Relaxed structures: Sc5Ti3N8

The amount of In in Sc5Ti3N8 was varied, by putting it in place of one Sc atom (site 1 of 3) in cells of 32 and 16 atoms. In each cell the atoms and the lattice relaxed.

Sc5Ti3N8 (R-3m), relaxed in r2SCAN+SOC:
{"group": "R-3m", "cell": {"a": 6.193, "c": 15.23}, "sites": [["N", "6c", 0, 0, 0.2545], ["N", "18h", 0.0069, 0.5034, 0.2534], ["Sc", "3a", 0, 0, 0], ["Sc", "3b", 0, 0, 0.5], ["Sc", "9d", 0, 0.5, 0.5], ["Ti", "9e", 0, 0.5, 0]]}

Sc5Ti3N8 (R-3m), relaxed in HSE06:
{"group": "R-3m", "cell": {"a": 6.168, "c": 15.173}, "sites": [["N", "6c", 0, 0, 0.2547], ["N", "18h", 0.0073, 0.5037, 0.2537], ["Sc", "3a", 0, 0, 0], ["Sc", "3b", 0, 0, 0.5], ["Sc", "9d", 0, 0.5, 0.5], ["Ti", "9e", 0, 0.5, 0]]}

Sc5Ti3N8 (R-3m), relaxed in HISS:
{"group": "R-3m", "cell": {"a": 6.153, "c": 15.138}, "sites": [["N", "6c", 0, 0, 0.2547], ["N", "18h", 0.0075, 0.5038, 0.2538], ["Sc", "3a", 0, 0, 0], ["Sc", "3b", 0, 0, 0.5], ["Sc", "9d", 0, 0.5, 0.5], ["Ti", "9e", 0, 0.5, 0]]}

In substituting for Sc (site 1 of 3) in Sc5Ti3N8 (R-3m), 10% In, relaxed in r2SCAN:
{"group": "R-3m", "cell": {"a": 6.218, "c": 30.504}, "sites": [["In", "3a", 0, 0, 0], ["N", "6c", 0, 0, 0.1271], ["N", "6c", 0, 0, 0.3728], ["N", "18h", 0.0064, 0.5032, 0.8733], ["N", "18h", 0.013, 0.5065, 0.3739], ["Sc", "3b", 0, 0, 0.5], ["Sc", "6c", 0, 0, 0.2491], ["Sc", "18h", 0.0012, 0.5006, 0.2497], ["Ti", "9d", 0, 0.5, 0.5], ["Ti", "9e", 0, 0.5, 0]]}

In substituting for Sc (site 1 of 3) in Sc5Ti3N8 (R-3m), 10% In, relaxed in PBEsol:
{"group": "R-3m", "cell": {"a": 6.177, "c": 30.295}, "sites": [["In", "3a", 0, 0, 0], ["N", "6c", 0, 0, 0.1271], ["N", "6c", 0, 0, 0.3728], ["N", "18h", 0.0064, 0.5032, 0.8732], ["N", "18h", 0.0139, 0.507, 0.3739], ["Sc", "3b", 0, 0, 0.5], ["Sc", "6c", 0, 0, 0.249], ["Sc", "18h", 0.0012, 0.5006, 0.2497], ["Ti", "9d", 0, 0.5, 0.5], ["Ti", "9e", 0, 0.5, 0]]}

In substituting for Sc (site 1 of 3) in Sc5Ti3N8 (R-3m), 10% In, relaxed in r2SCAN+SOC:
{"group": "R-3m", "cell": {"a": 6.218, "c": 30.504}, "sites": [["In", "3a", 0, 0, 0], ["N", "6c", 0, 0, 0.1271], ["N", "6c", 0, 0, 0.3728], ["N", "18h", 0.0064, 0.5032, 0.8733], ["N", "18h", 0.0129, 0.5065, 0.3739], ["Sc", "3b", 0, 0, 0.5], ["Sc", "6c", 0, 0, 0.2491], ["Sc", "18h", 0.0012, 0.5006, 0.2497], ["Ti", "9d", 0, 0.5, 0.5], ["Ti", "9e", 0, 0.5, 0]]}

In substituting for Sc (site 1 of 3) in Sc5Ti3N8 (R-3m), 10% In, relaxed in HSE06:
{"group": "R-3m", "cell": {"a": 6.192, "c": 30.395}, "sites": [["In", "3a", 0, 0, 0], ["N", "6c", 0, 0, 0.1271], ["N", "6c", 0, 0, 0.3727], ["N", "18h", 0.0068, 0.5034, 0.8732], ["N", "18h", 0.0134, 0.5067, 0.3738], ["Sc", "3b", 0, 0, 0.5], ["Sc", "6c", 0, 0, 0.2491], ["Sc", "18h", 0.001, 0.5005, 0.2497], ["Ti", "9d", 0, 0.5, 0.5], ["Ti", "9e", 0, 0.5, 0]]}

In substituting for Sc (site 1 of 3) in Sc5Ti3N8 (R-3m), 10% In, relaxed in HISS:
{"group": "R-3m", "cell": {"a": 6.175, "c": 30.32}, "sites": [["In", "3a", 0, 0, 0], ["N", "6c", 0, 0, 0.1271], ["N", "6c", 0, 0, 0.3727], ["N", "18h", 0.007, 0.5035, 0.8731], ["N", "18h", 0.0129, 0.5064, 0.3737], ["Sc", "3b", 0, 0, 0.5], ["Sc", "6c", 0, 0, 0.2492], ["Sc", "18h", 0.0009, 0.5004, 0.2498], ["Ti", "9d", 0, 0.5, 0.5], ["Ti", "9e", 0, 0.5, 0]]}

In substituting for Sc (site 1 of 3) in Sc5Ti3N8 (R-3m), 20% In, relaxed in r2SCAN:
{"group": "R-3m", "cell": {"a": 6.244, "c": 15.273}, "sites": [["In", "3a", 0, 0, 0], ["N", "6c", 0, 0, 0.2539], ["N", "18h", 0.0124, 0.5062, 0.2523], ["Sc", "3b", 0, 0, 0.5], ["Sc", "9d", 0, 0.5, 0.5], ["Ti", "9e", 0, 0.5, 0]]}

In substituting for Sc (site 1 of 3) in Sc5Ti3N8 (R-3m), 20% In, relaxed in PBEsol:
{"group": "R-3m", "cell": {"a": 6.205, "c": 15.169}, "sites": [["In", "3a", 0, 0, 0], ["N", "6c", 0, 0, 0.254], ["N", "18h", 0.0133, 0.5067, 0.2522], ["Sc", "3b", 0, 0, 0.5], ["Sc", "9d", 0, 0.5, 0.5], ["Ti", "9e", 0, 0.5, 0]]}

In substituting for Sc (site 1 of 3) in Sc5Ti3N8 (R-3m), 20% In, relaxed in r2SCAN+SOC:
{"group": "R-3m", "cell": {"a": 6.243, "c": 15.273}, "sites": [["In", "3a", 0, 0, 0], ["N", "6c", 0, 0, 0.2538], ["N", "18h", 0.0124, 0.5062, 0.2523], ["Sc", "3b", 0, 0, 0.5], ["Sc", "9d", 0, 0.5, 0.5], ["Ti", "9e", 0, 0.5, 0]]}

In substituting for Sc (site 1 of 3) in Sc5Ti3N8 (R-3m), 20% In, relaxed in HSE06:
{"group": "R-3m", "cell": {"a": 6.216, "c": 15.219}, "sites": [["In", "3a", 0, 0, 0], ["N", "6c", 0, 0, 0.254], ["N", "18h", 0.0128, 0.5064, 0.2524], ["Sc", "3b", 0, 0, 0.5], ["Sc", "9d", 0, 0.5, 0.5], ["Ti", "9e", 0, 0.5, 0]]}

In substituting for Sc (site 1 of 3) in Sc5Ti3N8 (R-3m), 20% In, relaxed in HISS:
{"group": "R-3m", "cell": {"a": 6.197, "c": 15.178}, "sites": [["In", "3a", 0, 0, 0], ["N", "6c", 0, 0, 0.254], ["N", "18h", 0.0124, 0.5062, 0.2526], ["Sc", "3b", 0, 0, 0.5], ["Sc", "9d", 0, 0.5, 0.5], ["Ti", "9e", 0, 0.5, 0]]}
